Relaxed structures: Hf2Ta2C3

In Hf2Ta2C3, every Ta atom was replaced by Al or W. Each began in the structure of Hf2Ta2C3, and the atoms and the lattice relaxed within its symmetry.

Hf2Ta2C3 (C2/m), relaxed in PBEsol (VASP):
{"group": "C2/m", "cell": {"a": 10.727, "b": 3.205, "c": 5.455, "beta": 103.31}, "sites": [["C", "2a", 0, 0, 0], ["C", "4i", 0.2494, 0.5, 0.2517], ["Hf", "4i", 0.1208, 0.5, 0.8642], ["Ta", "4i", 0.1373, 0, 0.358]]}

Hf2Al2C3 (C2/m), relaxed in PBEsol (VASP):
{"group": "C2/m", "cell": {"a": 10.761, "b": 3.222, "c": 5.28, "beta": 107.58}, "sites": [["Al", "4i", 0.1527, 0, 0.3443], ["C", "2a", 0, 0, 0], ["C", "4i", 0.2415, 0, 0.7402], ["Hf", "4i", 0.1166, 0.5, 0.8593]]}

Hf2W2C3 (C2/m), relaxed in PBEsol (VASP):
{"group": "C2/m", "cell": {"a": 10.626, "b": 3.148, "c": 5.39, "beta": 105.12}, "sites": [["C", "2a", 0, 0, 0], ["C", "4i", 0.249, 0.5, 0.2494], ["Hf", "4i", 0.119, 0.5, 0.8525], ["W", "4i", 0.1394, 0, 0.3532]]}

Hf2W2C3 (C2/m), held on the lattice of Hf2Ta2C3, relaxed in r2SCAN (VASP):
{"group": "C2/m", "cell": {"a": 10.806, "b": 3.224, "c": 5.485, "beta": 103.62}, "sites": [["C", "2a", 0, 0, 0], ["C", "4i", 0.249, 0.5, 0.2528], ["Hf", "4i", 0.1206, 0.5, 0.8589], ["W", "4i", 0.1398, 0, 0.3532]]}

Hf2W2C3 (C2/m), held on the lattice of Hf2Ta2C3, relaxed in PBEsol (VASP):
{"group": "C2/m", "cell": {"a": 10.727, "b": 3.205, "c": 5.456, "beta": 103.31}, "sites": [["C", "2a", 0, 0, 0], ["C", "4i", 0.2486, 0.5, 0.2534], ["Hf", "4i", 0.121, 0.5, 0.8598], ["W", "4i", 0.1392, 0, 0.3544]]}
